Relaxed structures: Sr3Au2In7

Films of Sr3Au2In7 with (100) faces were cut to different thicknesses. Each has the bulk's composition, and bare surfaces. Indices refer to the conventional cell of the ordered crystal (C2/m). The in-plane lattice was held at the bulk's, and all atoms relaxed.

Sr3Au2In7 (C2/m), relaxed in PBEsol:
{"group": "C2/m", "cell": {"a": 10.627, "b": 6.154, "c": 10.117, "beta": 110.22}, "sites": [["Au", "4i", 0.1646, 0.5, 0.9913], ["In", "2d", 0, 0.5, 0.5], ["In", "4i", 0.0822, 0.5, 0.2349], ["In", "8j", 0.1727, 0.2431, 0.7639], ["Sr", "2a", 0, 0, 0], ["Sr", "4i", 0.1433, 0, 0.4295]]}

Sr3Au2In7 (C2/m), relaxed in r2SCAN+rVV10:
{"group": "C2/m", "cell": {"a": 10.656, "b": 6.172, "c": 10.159, "beta": 110.19}, "sites": [["Au", "4i", 0.1645, 0.5, 0.9909], ["In", "2d", 0, 0.5, 0.5], ["In", "4i", 0.0822, 0.5, 0.2343], ["In", "8j", 0.1729, 0.2429, 0.7644], ["Sr", "2a", 0, 0, 0], ["Sr", "4i", 0.1431, 0, 0.4289]]}

The (100) surface of Sr3Au2In7 (C2/m), 5.0 Å film, relaxed in r2SCAN:
12
Lattice="10.2156 0 0 0 6.2157 0 0 0 16.4632" pbc="T T F"
Sr 5.914 3.108 6.528
In 9.111 1.603 6.789
In 9.111 4.612 6.789
Au 1.18 0 6.923
In 3.912 0 6.96
In 7.01 0 8.232
Sr 1.902 3.108 8.232
Au 2.625 0 9.541
In 10.108 0 9.503
In 4.909 1.603 9.674
In 4.909 4.612 9.674
Sr 8.106 3.108 9.935

The (100) surface of Sr3Au2In7 (C2/m), 5.0 Å film, relaxed in PBEsol:
12
Lattice="10.1189 0 0 0 6.152 0 0 0 16.4632" pbc="T T F"
Sr 5.866 3.076 6.563
In 9.04 1.591 6.779
In 9.04 4.56 6.779
In 3.919 0 6.943
Au 1.187 0 6.967
In 6.944 0 8.232
Sr 1.884 3.076 8.232
Au 2.581 0 9.496
In 9.969 0 9.52
In 4.848 1.591 9.684
In 4.848 4.56 9.684
Sr 8.021 3.076 9.901

The (100) surface of Sr3Au2In7 (C2/m), 5.0 Å film, relaxed in r2SCAN+rVV10:
12
Lattice="10.1589 0 0 0 6.172 0 0 0 16.4632" pbc="T T F"
Sr 5.877 3.086 6.52
In 9.066 1.596 6.799
In 9.066 4.576 6.799
Au 1.182 0 6.931
In 3.906 0 6.962
In 6.971 0 8.232
Sr 1.892 3.086 8.232
Au 2.601 0 9.532
In 10.036 0 9.501
In 4.877 1.596 9.664
In 4.877 4.576 9.664
Sr 8.065 3.086 9.943

The (100) surface of Sr3Au2In7 (C2/m), 10.0 Å film, relaxed in r2SCAN:
24
Lattice="10.2156 0 0 0 6.2157 0 0 0 21.4658" pbc="T T F"
In 9.288 1.609 6.521
In 9.288 4.607 6.521
Sr 5.903 3.108 6.597
Au 1.299 0 7.07
In 3.988 0 7.129
In 7.072 0 7.951
Sr 1.982 3.108 8.429
In 9.949 0 9.339
Sr 8.321 3.108 9.64
In 4.963 1.571 9.753
In 4.963 4.645 9.753
Au 2.612 0 9.897
Au 3.095 3.108 11.569
In 0.743 1.537 11.712
In 0.743 4.678 11.712
Sr 7.601 0 11.825
In 5.973 3.108 12.126
Sr 3.725 0 13.037
In 8.85 3.108 13.515
In 1.718 3.108 14.337
Au 4.408 3.108 14.396
Sr 10.019 0 14.869
In 6.634 1.499 14.945
In 6.634 4.716 14.945

The (100) surface of Sr3Au2In7 (C2/m), 10.0 Å film, relaxed in PBEsol:
24
Lattice="10.1189 0 0 0 6.152 0 0 0 21.4658" pbc="T T F"
In 9.196 1.591 6.548
In 9.196 4.561 6.548
Sr 5.845 3.076 6.647
Au 1.294 0 7.121
In 3.966 0 7.153
In 6.993 0 7.97
Sr 1.956 3.076 8.467
In 9.817 0 9.349
Sr 8.237 3.076 9.646
In 4.918 1.555 9.771
In 4.918 4.597 9.771
Au 2.57 0 9.889
Au 3.083 3.076 11.577
In 0.735 1.521 11.695
In 0.735 4.631 11.695
Sr 7.534 0 11.82
In 5.955 3.076 12.117
Sr 3.697 0 12.999
In 8.778 3.076 13.496
In 1.686 3.076 14.313
Au 4.358 3.076 14.345
Sr 9.926 0 14.819
In 6.576 1.485 14.918
In 6.576 4.667 14.918

The (100) surface of Sr3Au2In7 (C2/m), 10.0 Å film, relaxed in r2SCAN+rVV10:
24
Lattice="10.1589 0 0 0 6.172 0 0 0 21.4658" pbc="T T F"
In 9.234 1.596 6.54
In 9.234 4.576 6.54
Sr 5.862 3.086 6.6
Au 1.299 0 7.099
In 3.977 0 7.149
In 7.034 0 7.978
Sr 1.968 3.086 8.44
In 9.885 0 9.347
Sr 8.271 3.086 9.64
In 4.939 1.56 9.761
In 4.939 4.612 9.761
Au 2.594 0 9.908
Au 3.081 3.086 11.558
In 0.736 1.526 11.705
In 0.736 4.646 11.705
Sr 7.563 0 11.826
In 5.949 3.086 12.119
Sr 3.707 0 13.026
In 8.8 3.086 13.488
In 1.698 3.086 14.316
Au 4.376 3.086 14.367
Sr 9.972 0 14.866
In 6.599 1.49 14.926
In 6.599 4.682 14.926

The (100) surface of Sr3Au2In7 (C2/m), 15.0 Å film, relaxed in r2SCAN:
36
Lattice="10.2156 0 0 0 6.2157 0 0 0 26.4684" pbc="T T F"
In 9.218 1.596 6.493
In 9.218 4.62 6.493
Sr 5.834 3.108 6.6
Au 1.276 0 6.939
In 3.954 0 7.155
In 6.992 0 7.917
Sr 1.975 3.108 8.373
In 9.926 0 9.203
Sr 8.287 3.108 9.624
In 4.978 1.583 9.779
In 4.978 4.633 9.779
Au 2.66 0 9.884
In 0.78 1.518 11.531
In 0.78 4.698 11.531
Au 3.132 3.108 11.672
Sr 7.599 0 11.792
In 5.9 3.108 12.281
Sr 3.804 0 13.234
In 8.912 3.108 13.234
In 1.709 3.108 14.187
Sr 0.01 0 14.677
Au 4.477 3.108 14.797
In 6.829 1.518 14.937
In 6.829 4.698 14.937
Au 4.949 0 16.584
In 2.631 1.583 16.689
In 2.631 4.633 16.689
Sr 9.537 3.108 16.845
In 7.898 0 17.265
Sr 5.634 3.108 18.095
In 0.616 0 18.552
In 3.655 0 19.314
Au 6.333 0 19.529
Sr 1.775 3.108 19.868
In 8.606 1.596 19.975
In 8.606 4.62 19.975

The (100) surface of Sr3Au2In7 (C2/m), 15.0 Å film, relaxed in PBEsol:
36
Lattice="10.1189 0 0 0 6.152 0 0 0 26.4684" pbc="T T F"
In 9.132 1.584 6.552
In 9.132 4.568 6.552
Sr 5.779 3.076 6.684
Au 1.269 0 7.033
In 3.933 0 7.199
In 6.92 0 7.961
Sr 1.95 3.076 8.433
In 9.79 0 9.253
Sr 8.196 3.076 9.661
In 4.927 1.562 9.826
In 4.927 4.59 9.826
Au 2.605 0 9.88
In 0.766 1.503 11.55
In 0.766 4.649 11.55
Au 3.11 3.076 11.689
Sr 7.528 0 11.806
In 5.861 3.076 12.296
Sr 3.768 0 13.234
In 8.828 3.076 13.234
In 1.676 3.076 14.172
Sr 0.009 0 14.663
Au 4.427 3.076 14.78
In 6.771 1.503 14.919
In 6.771 4.649 14.919
Au 4.932 0 16.588
In 2.61 1.562 16.643
In 2.61 4.59 16.643
Sr 9.459 3.076 16.808
In 7.866 0 17.216
Sr 5.587 3.076 18.036
In 0.617 0 18.508
In 3.604 0 19.27
Au 6.268 0 19.436
Sr 1.758 3.076 19.785
In 8.524 1.584 19.916
In 8.524 4.568 19.916

The (100) surface of Sr3Au2In7 (C2/m), 15.0 Å film, relaxed in r2SCAN+rVV10:
36
Lattice="10.1589 0 0 0 6.172 0 0 0 26.4684" pbc="T T F"
In 9.167 1.585 6.53
In 9.167 4.587 6.53
Sr 5.796 3.086 6.625
Au 1.276 0 6.985
In 3.942 0 7.195
In 6.957 0 7.963
Sr 1.963 3.086 8.405
In 9.866 0 9.23
Sr 8.237 3.086 9.644
In 4.954 1.573 9.808
In 4.954 4.6 9.808
Au 2.642 0 9.91
In 0.77 1.509 11.544
In 0.77 4.663 11.544
Au 3.117 3.086 11.678
Sr 7.559 0 11.8
In 5.872 3.086 12.292
Sr 3.783 0 13.234
In 8.863 3.086 13.234
In 1.694 3.086 14.176
Sr 0.008 0 14.668
Au 4.45 3.086 14.79
In 6.796 1.509 14.924
In 6.796 4.663 14.924
Au 4.925 0 16.559
In 2.613 1.573 16.661
In 2.613 4.6 16.661
Sr 9.488 3.086 16.824
In 7.859 0 17.238
Sr 5.603 3.086 18.064
In 0.609 0 18.506
In 3.624 0 19.273
Au 6.29 0 19.483
Sr 1.77 3.086 19.844
In 8.558 1.585 19.938
In 8.558 4.587 19.938
